Orthorhombic Y3Ga4AlN8 from first principles

This crystal was built from Sc3In4AlN8 (C222; itself made from ScN by substitution) by replacing Sc by Y, then replacing In by Ga.

Method
Structure relaxed by PBEsol in the program VASP. Relaxed separately: the machine-learned potential SevenNet-l3i5+D3(BJ).

Computing times, on virtual CPUs of a shared server
Method | k-points | One run
PBEsol (VASP) | 5×5×4 | 3.4 min on 4 CPUs
revTPSS (VASP) | 5×5×4 | 8 min on 4 CPUs
SevenNet-l3i5+D3(BJ) | n/a | 1.4 s on 1 CPU
One run is the wall time to compute the 16-atom cell from scratch, at fixed geometry with those k-points, plus any analysis of its bands, orbitals and charges, which differs between methods.

A machine-learned potential finds that this structure, once disturbed, distorts and gains at least 120 meV per atom.

Structure
The crystal is orthorhombic, C222 (No. 21), with a = 6.522 Å, b = 8.476 Å, c = 6.604 Å. Its sites are N 4h (0, 0.257, 1/2), 4g (0, 0.269, 0), 8l (0.253, 0.019, 0.272); Al 2c (0, 1/2, 1/2); Y 2a (0, 0, 0), 4k (1/4, 1/4, 0.740); Ga 2d (0, 0, 1/2), 4k (1/4, 1/4, 0.268), 2b (0, 1/2, 0). Y has 6 N at 2.27 to 2.44 Å; Al has 6 N at 2.06 to 2.21 Å; Ga has 6 N at 1.96 to 2.42 Å.

Properties
Band gap (eV): PBEsol gives 1.77
Formation energy (eV/atom): PBEsol gives −0.844, SevenNet-l3i5+D3(BJ) gives −0.865
Volume per atom (Å³): PBEsol gives 11.41, SevenNet-l3i5+D3(BJ) gives 11.50
Harmonic-mean electron mass (m_e): PBEsol gives 0.237
Harmonic-mean hole mass (m_e): PBEsol gives 0.47

In PBEsol the gap is direct; the valence edge is mainly N p; the conduction edge is mainly Ga s and N s.

Stability
At 0 K, SevenNet-l3i5+D3(BJ) finds it unstable, with imaginary vibration at the zone centre (down to 144i cm⁻¹).